Hf4Se7Te (Cm)

Hf4Se7Te was built from Pt4Se7Te (Cm; itself made from PtSe2 by substitution) by replacing Pt by Hf.

Method
We optimised the atoms and lattice with plane-wave PBEsol in GPAW, keeping the symmetry. We then ran the hybrid HSE06 (VASP) and LAK (VASP) on the result.

Computing times, on virtual CPUs of a shared Intel Xeon server
Method | k-points | One run
PBEsol (GPAW) | 6×6×5 | 3.2 min on 8 CPUs
LAK (VASP) | 6×6×5 | not given
HSE06 (VASP) | 4×4×3 | not given
One run is the wall time to compute the 12-atom cell from scratch, at fixed geometry with those k-points, plus any analysis of its bands, orbitals and charges, which differs between methods.

The cell's proportions changed by 29% as it relaxed. Spin-orbit coupling is left out of the properties listed below, though the crystal holds Te.

Structure
data_Hf4Se7Te
_symmetry_space_group_name_H-M 'Cm'
_symmetry_Int_Tables_number 8
_cell_length_a 12.622
_cell_length_b 7.452
_cell_length_c 9.021
_cell_angle_alpha 90
_cell_angle_beta 134.35
_cell_angle_gamma 90
loop_
_atom_site_label
_atom_site_fract_x
_atom_site_fract_y
_atom_site_fract_z
Se1 0.7115 0 0.1676
Se2 0.0417 0.2517 0.3327
Se3 0.4603 0.2509 0.6666
Se4 0.2933 0 0.8345
Se5 0.7936 0 0.8326
Te1 0.1883 0 0.1666
Hf1 0.2519 0.2527 0.998
Hf2 0.0013 0 0.5
Hf3 0.5042 0 0.504

Properties
Property | Method and value
Band gap (eV) | PBEsol gives 0.06, HSE06 gives 0.62, LAK gives 0.48
Formation energy (eV/atom) | PBEsol gives −1.260
Volume per atom (Å³) | PBEsol gives 25.28
Harmonic-mean hole mass (m_e) | LAK gives 0.26

The PBEsol gap is so narrow that the bands may be crossed or inverted. The machine-learned potential MACE-MPA-0 has no result, as it relaxes the parent to another structure.

Stability
At 0 K, local-orbital optB88-vdW in the program CP2K finds no imaginary vibration at the zone centre.